Relaxed structures: Ag5Cu

In Ag5Cu, one Cu atom in 6 was replaced by Li or Pt. All runs used one cell of 36 atoms, in which the atoms and the lattice relaxed.

Ag5Cu (Amm2), relaxed in r2SCAN (our DFT code):
{"group": "Amm2", "cell": {"a": 4.682, "b": 2.838, "c": 14.829}, "sites": [["Ag", "2a", 0, 0, 0.1081], ["Ag", "2a", 0, 0, 0.4463], ["Ag", "2a", 0, 0, 0.7765], ["Ag", "2b", 0.5, 0, 0.3389], ["Ag", "2b", 0.5, 0, 0.6606], ["Cu", "2b", 0.5, 0, 0.9993]]}

Ag5Cu (Amm2), relaxed in PBEsol (our DFT code):
{"group": "Amm2", "cell": {"a": 4.625, "b": 2.809, "c": 14.658}, "sites": [["Ag", "2a", 0, 0, 0.3383], ["Ag", "2a", 0, 0, 0.6611], ["Ag", "2b", 0.5, 0, 0.1082], ["Ag", "2b", 0.5, 0, 0.4462], ["Ag", "2b", 0.5, 0, 0.7766], ["Cu", "2a", 0, 0, 0.9993]]}

Ag5Cu (Amm2), relaxed in vdW-DF3-opt2 (Quantum ESPRESSO):
{"group": "Amm2", "cell": {"a": 4.677, "b": 2.837, "c": 14.798}, "sites": [["Ag", "2a", 0, 0, 0.3384], ["Ag", "2a", 0, 0, 0.6609], ["Ag", "2b", 0.5, 0, 0.1083], ["Ag", "2b", 0.5, 0, 0.4463], ["Ag", "2b", 0.5, 0, 0.7766], ["Cu", "2a", 0, 0, 0.9993]]}

Li substituting for Cu in Ag5Cu (Amm2), 1 in 6, relaxed in r2SCAN (our DFT code):
{"group": "Imm2", "cell": {"a": 8.539, "b": 9.375, "c": 14.836}, "sites": [["Ag", "2a", 0, 0, 0.3389], ["Ag", "2a", 0, 0, 0.66], ["Ag", "2b", 0, 0.5, 0.3368], ["Ag", "2b", 0, 0.5, 0.6628], ["Ag", "4c", 0.1661, 0.5, 0.8386], ["Ag", "4c", 0.1672, 0, 0.1623], ["Ag", "4c", 0.1678, 0.5, 0.1593], ["Ag", "4c", 0.1686, 0, 0.8384], ["Ag", "4d", 0, 0.2479, 0.7774], ["Ag", "4d", 0, 0.2499, 0.4458], ["Ag", "4d", 0, 0.2513, 0.1088], ["Ag", "8e", 0.1668, 0.2501, 0.2765], ["Ag", "8e", 0.1668, 0.2517, 0.6079], ["Ag", "8e", 0.1678, 0.2524, 0.9463], ["Cu", "2b", 0, 0.5, 0.9991], ["Cu", "4c", 0.1571, 0.5, 0.4992], ["Cu", "4c", 0.164, 0, 0.4994], ["Li", "2a", 0, 0, 0.9996]]}

Li substituting for Cu in Ag5Cu (Amm2), 1 in 6, relaxed in PBEsol (our DFT code):
{"group": "Imm2", "cell": {"a": 8.451, "b": 9.265, "c": 14.659}, "sites": [["Ag", "2a", 0, 0, 0.3382], ["Ag", "2a", 0, 0, 0.6606], ["Ag", "2b", 0, 0.5, 0.3367], ["Ag", "2b", 0, 0.5, 0.6628], ["Ag", "4c", 0.1663, 0.5, 0.8381], ["Ag", "4c", 0.1673, 0, 0.1625], ["Ag", "4c", 0.1675, 0.5, 0.1599], ["Ag", "4c", 0.1684, 0, 0.8376], ["Ag", "4d", 0, 0.2483, 0.7775], ["Ag", "4d", 0, 0.2496, 0.4458], ["Ag", "4d", 0, 0.2512, 0.1089], ["Ag", "8e", 0.1667, 0.2501, 0.2767], ["Ag", "8e", 0.1668, 0.2514, 0.6082], ["Ag", "8e", 0.1679, 0.252, 0.9461], ["Cu", "2b", 0, 0.5, 0.9991], ["Cu", "4c", 0.1582, 0.5, 0.4991], ["Cu", "4c", 0.1646, 0, 0.4994], ["Li", "2a", 0, 0, 0.9995]]}

Li substituting for Cu in Ag5Cu (Amm2), 1 in 6, relaxed in vdW-DF3-opt2 (Quantum ESPRESSO):
{"group": "Imm2", "cell": {"a": 8.535, "b": 9.367, "c": 14.803}, "sites": [["Ag", "2a", 0, 0, 0.3382], ["Ag", "2a", 0, 0, 0.6605], ["Ag", "2b", 0, 0.5, 0.3365], ["Ag", "2b", 0, 0.5, 0.6629], ["Ag", "4c", 0.1663, 0.5, 0.8382], ["Ag", "4c", 0.1673, 0, 0.162], ["Ag", "4c", 0.1676, 0.5, 0.1597], ["Ag", "4c", 0.1683, 0, 0.838], ["Ag", "4d", 0, 0.2482, 0.7774], ["Ag", "4d", 0, 0.2497, 0.4458], ["Ag", "4d", 0, 0.251, 0.1089], ["Ag", "8e", 0.1667, 0.2514, 0.6082], ["Ag", "8e", 0.1668, 0.2501, 0.2766], ["Ag", "8e", 0.1678, 0.2518, 0.9463], ["Cu", "2b", 0, 0.5, 0.9991], ["Cu", "4c", 0.1582, 0.5, 0.4991], ["Cu", "4c", 0.1644, 0, 0.4993], ["Li", "2a", 0, 0, 0.9995]]}

Pt substituting for Cu in Ag5Cu (Amm2), 1 in 6, relaxed in r2SCAN (our DFT code):
{"group": "Imm2", "cell": {"a": 8.532, "b": 9.378, "c": 14.844}, "sites": [["Ag", "2a", 0, 0, 0.3412], ["Ag", "2a", 0, 0, 0.6585], ["Ag", "2b", 0, 0.5, 0.341], ["Ag", "2b", 0, 0.5, 0.6571], ["Ag", "4c", 0.1662, 0.5, 0.1612], ["Ag", "4c", 0.1663, 0.5, 0.8374], ["Ag", "4c", 0.1674, 0, 0.1646], ["Ag", "4c", 0.1675, 0, 0.8352], ["Ag", "4d", 0, 0.2506, 0.7754], ["Ag", "4d", 0, 0.2517, 0.1085], ["Ag", "4d", 0, 0.2517, 0.4477], ["Ag", "8e", 0.1659, 0.2502, 0.2773], ["Ag", "8e", 0.1668, 0.2535, 0.9457], ["Ag", "8e", 0.1675, 0.2499, 0.6084], ["Cu", "2b", 0, 0.5, 0.999], ["Cu", "4c", 0.1689, 0, 0.4992], ["Cu", "4c", 0.177, 0.5, 0.4992], ["Pt", "2a", 0, 0, 0.9993]]}

Pt substituting for Cu in Ag5Cu (Amm2), 1 in 6, relaxed in PBEsol (our DFT code):
{"group": "Imm2", "cell": {"a": 8.443, "b": 9.273, "c": 14.658}, "sites": [["Ag", "2a", 0, 0, 0.3403], ["Ag", "2a", 0, 0, 0.6592], ["Ag", "2b", 0, 0.5, 0.3395], ["Ag", "2b", 0, 0.5, 0.6586], ["Ag", "4c", 0.1663, 0.5, 0.1615], ["Ag", "4c", 0.1663, 0.5, 0.837], ["Ag", "4c", 0.1675, 0, 0.1645], ["Ag", "4c", 0.1677, 0, 0.8349], ["Ag", "4d", 0, 0.2502, 0.7758], ["Ag", "4d", 0, 0.2517, 0.1087], ["Ag", "4d", 0, 0.2517, 0.4474], ["Ag", "8e", 0.166, 0.2501, 0.2773], ["Ag", "8e", 0.1669, 0.2534, 0.9457], ["Ag", "8e", 0.1673, 0.2501, 0.6086], ["Cu", "2b", 0, 0.5, 0.999], ["Cu", "4c", 0.1679, 0, 0.4991], ["Cu", "4c", 0.174, 0.5, 0.499], ["Pt", "2a", 0, 0, 0.9992]]}

Pt substituting for Cu in Ag5Cu (Amm2), 1 in 6, relaxed in vdW-DF3-opt2 (Quantum ESPRESSO):
{"group": "Imm2", "cell": {"a": 8.528, "b": 9.369, "c": 14.812}, "sites": [["Ag", "2a", 0, 0, 0.3406], ["Ag", "2a", 0, 0, 0.6589], ["Ag", "2b", 0, 0.5, 0.3401], ["Ag", "2b", 0, 0.5, 0.658], ["Ag", "4c", 0.1662, 0.5, 0.837], ["Ag", "4c", 0.1663, 0.5, 0.1614], ["Ag", "4c", 0.1674, 0, 0.1646], ["Ag", "4c", 0.1675, 0, 0.835], ["Ag", "4d", 0, 0.2502, 0.7756], ["Ag", "4d", 0, 0.2517, 0.1087], ["Ag", "4d", 0, 0.2518, 0.4475], ["Ag", "8e", 0.166, 0.2502, 0.2773], ["Ag", "8e", 0.1669, 0.2534, 0.9457], ["Ag", "8e", 0.1674, 0.2501, 0.6085], ["Cu", "2b", 0, 0.5, 0.999], ["Cu", "4c", 0.1684, 0, 0.4991], ["Cu", "4c", 0.1753, 0.5, 0.4992], ["Pt", "2a", 0, 0, 0.9993]]}
